Relaxed structures: In2GaSb3

In In2GaSb3, every Sb atom was replaced by N, As or Bi. Each began in the structure of In2GaSb3, and the atoms and the lattice relaxed within its symmetry.

In2GaSb3 (I-4m2), relaxed in r2SCAN (our DFT code):
{"group": "I-4m2", "cell": {"a": 4.531, "c": 19.315}, "sites": [["Ga", "2b", 0, 0, 0.5], ["In", "4e", 0, 0, 0.1632], ["Sb", "2c", 0, 0.5, 0.25], ["Sb", "4f", 0, 0.5, 0.576]]}

In2GaN3 (I-4m2), relaxed in r2SCAN (our DFT code):
{"group": "I-4m2", "cell": {"a": 3.402, "c": 14.601}, "sites": [["Ga", "2b", 0, 0, 0.5], ["In", "4e", 0, 0, 0.1604], ["N", "2c", 0, 0.5, 0.25], ["N", "4f", 0, 0.5, 0.5704]]}

In2GaN3 (I-4m2), relaxed in LDA (CP2K):
{"group": "I-4m2", "cell": {"a": 3.382, "c": 14.509}, "sites": [["Ga", "2b", 0, 0, 0.5], ["In", "4e", 0, 0, 0.1606], ["N", "2c", 0, 0.5, 0.25], ["N", "4f", 0, 0.5, 0.5705]]}

In2GaAs3 (I-4m2), relaxed in r2SCAN (our DFT code):
{"group": "I-4m2", "cell": {"a": 4.207, "c": 17.973}, "sites": [["As", "2c", 0, 0.5, 0.25], ["As", "4f", 0, 0.5, 0.5749], ["Ga", "2b", 0, 0, 0.5], ["In", "4e", 0, 0, 0.1628]]}

In2GaBi3 (I-4m2), relaxed in PBEsol (our DFT code):
{"group": "I-4m2", "cell": {"a": 4.658, "c": 19.813}, "sites": [["Bi", "2c", 0, 0.5, 0.25], ["Bi", "4f", 0, 0.5, 0.5762], ["Ga", "2b", 0, 0, 0.5], ["In", "4e", 0, 0, 0.1633]]}

In2GaBi3 (I-4m2), relaxed in LDA (CP2K):
{"group": "I-4m2", "cell": {"a": 4.602, "c": 19.575}, "sites": [["Bi", "2c", 0, 0.5, 0.25], ["Bi", "4f", 0, 0.5, 0.5764], ["Ga", "2b", 0, 0, 0.5], ["In", "4e", 0, 0, 0.1634]]}

In2GaBi3 (I-4m2), held on the lattice of In2GaSb3, relaxed in r2SCAN (our DFT code):
{"group": "I-4m2", "cell": {"a": 4.544, "c": 19.225}, "sites": [["Bi", "2c", 0, 0.5, 0.25], ["Bi", "4f", 0, 0.5, 0.5758], ["Ga", "2b", 0, 0, 0.5], ["In", "4e", 0, 0, 0.1632]]}

In2GaBi3 (I-4m2), held on the lattice of In2GaSb3, relaxed in PBEsol (our DFT code):
{"group": "I-4m2", "cell": {"a": 4.528, "c": 19.074}, "sites": [["Bi", "2c", 0, 0.5, 0.25], ["Bi", "4f", 0, 0.5, 0.5757], ["Ga", "2b", 0, 0, 0.5], ["In", "4e", 0, 0, 0.1631]]}

In2GaBi3 (I-4m2), held on the lattice of In2GaSb3, relaxed in LDA (CP2K):
{"group": "I-4m2", "cell": {"a": 4.488, "c": 18.918}, "sites": [["Bi", "2c", 0, 0.5, 0.25], ["Bi", "4f", 0, 0.5, 0.5759], ["Ga", "2b", 0, 0, 0.5], ["In", "4e", 0, 0, 0.1632]]}
